Relaxed structures: TaCu2Zn3

Films of TaCu2Zn3 with (110) faces were cut to different thicknesses. Each has the bulk's composition, and bare surfaces. The in-plane lattice was held at the bulk's, and all atoms relaxed.

The (110) surface of TaCu2Zn3 (P4/mmm), 4.0 Å film, relaxed in r2SCAN:
12
Lattice="10.0238 0 0 0 4.0237 0 0 0 14.9997" pbc="T T F"
Zn 5.012 0 6.39
Cu 3.583 2.012 6.447
Cu 6.441 2.012 6.447
Zn 2.039 0 6.55
Zn 7.985 0 6.55
Ta 0 2.012 6.621
Ta 0 0 8.378
Zn 2.039 2.012 8.45
Zn 7.985 2.012 8.45
Cu 3.583 0 8.553
Cu 6.441 0 8.553
Zn 5.012 2.012 8.61

The (110) surface of TaCu2Zn3 (P4/mmm), 4.0 Å film, relaxed in PBEsol:
12
Lattice="10.0125 0 0 0 3.9997 0 0 0 14.9997" pbc="T T F"
Zn 5.006 0 6.36
Zn 2.023 0 6.54
Zn 7.99 0 6.54
Cu 3.581 2 6.486
Cu 6.432 2 6.486
Ta 0 2 6.622
Ta 0 0 8.378
Cu 3.581 0 8.514
Cu 6.432 0 8.514
Zn 2.023 2 8.46
Zn 7.99 2 8.46
Zn 5.006 2 8.64

The (110) surface of TaCu2Zn3 (P4/mmm), 6.0 Å film, relaxed in r2SCAN:
18
Lattice="10.0238 0 0 0 4.0237 0 0 0 16.9993" pbc="T T F"
Zn 5.012 0 6.363
Zn 1.987 0 6.472
Zn 8.037 0 6.472
Cu 3.517 2.012 6.529
Cu 6.507 2.012 6.529
Ta 0 2.012 6.655
Ta 0 0 8.5
Cu 3.534 0 8.5
Cu 6.49 0 8.5
Zn 2.011 2.012 8.5
Zn 5.012 2.012 8.5
Zn 8.013 2.012 8.5
Ta 0 2.012 10.344
Zn 1.987 0 10.527
Zn 8.037 0 10.527
Cu 3.517 2.012 10.47
Cu 6.507 2.012 10.47
Zn 5.012 0 10.636

The (110) surface of TaCu2Zn3 (P4/mmm), 6.0 Å film, relaxed in PBEsol:
18
Lattice="10.0125 0 0 0 3.9997 0 0 0 16.9993" pbc="T T F"
Zn 5.006 0 6.37
Zn 1.973 0 6.475
Zn 8.039 0 6.475
Cu 3.508 2 6.545
Cu 6.504 2 6.545
Ta 0 2 6.659
Ta 0 0 8.5
Cu 3.523 0 8.5
Cu 6.49 0 8.5
Zn 1.998 2 8.5
Zn 5.006 2 8.5
Zn 8.014 2 8.5
Ta 0 2 10.341
Zn 1.973 0 10.524
Zn 8.039 0 10.524
Cu 3.508 2 10.454
Cu 6.504 2 10.454
Zn 5.006 0 10.63

The (110) surface of TaCu2Zn3 (P4/mmm), 8.0 Å film, relaxed in r2SCAN:
24
Lattice="10.0238 0 0 0 4.0237 0 0 0 18.999" pbc="T T F"
Zn 1.964 0 6.432
Zn 8.06 0 6.432
Zn 5.012 0 6.46
Cu 3.457 2.012 6.528
Cu 6.567 2.012 6.528
Ta 0 2.012 6.558
Ta 0 0 8.424
Cu 3.459 0 8.531
Cu 6.564 0 8.531
Zn 1.936 2.012 8.493
Zn 5.012 2.012 8.464
Zn 8.087 2.012 8.493
Zn 1.936 0 10.506
Zn 5.012 0 10.535
Zn 8.087 0 10.506
Cu 3.459 2.012 10.468
Cu 6.564 2.012 10.468
Ta 0 2.012 10.575
Ta 0 0 12.441
Cu 3.457 0 12.471
Cu 6.567 0 12.471
Zn 5.012 2.012 12.539
Zn 1.964 2.012 12.567
Zn 8.06 2.012 12.567

The (110) surface of TaCu2Zn3 (P4/mmm), 8.0 Å film, relaxed in PBEsol:
24
Lattice="10.0125 0 0 0 3.9997 0 0 0 18.999" pbc="T T F"
Zn 1.95 0 6.439
Zn 8.062 0 6.439
Zn 5.006 0 6.482
Ta 0 2 6.569
Cu 3.451 2 6.557
Cu 6.562 2 6.557
Ta 0 0 8.427
Cu 3.443 0 8.531
Cu 6.57 0 8.531
Zn 1.919 2 8.501
Zn 5.006 2 8.482
Zn 8.093 2 8.501
Zn 1.919 0 10.498
Zn 5.006 0 10.517
Zn 8.093 0 10.498
Cu 3.443 2 10.468
Cu 6.57 2 10.468
Ta 0 2 10.572
Ta 0 0 12.43
Cu 3.451 0 12.442
Cu 6.562 0 12.442
Zn 5.006 2 12.517
Zn 1.95 2 12.56
Zn 8.062 2 12.56
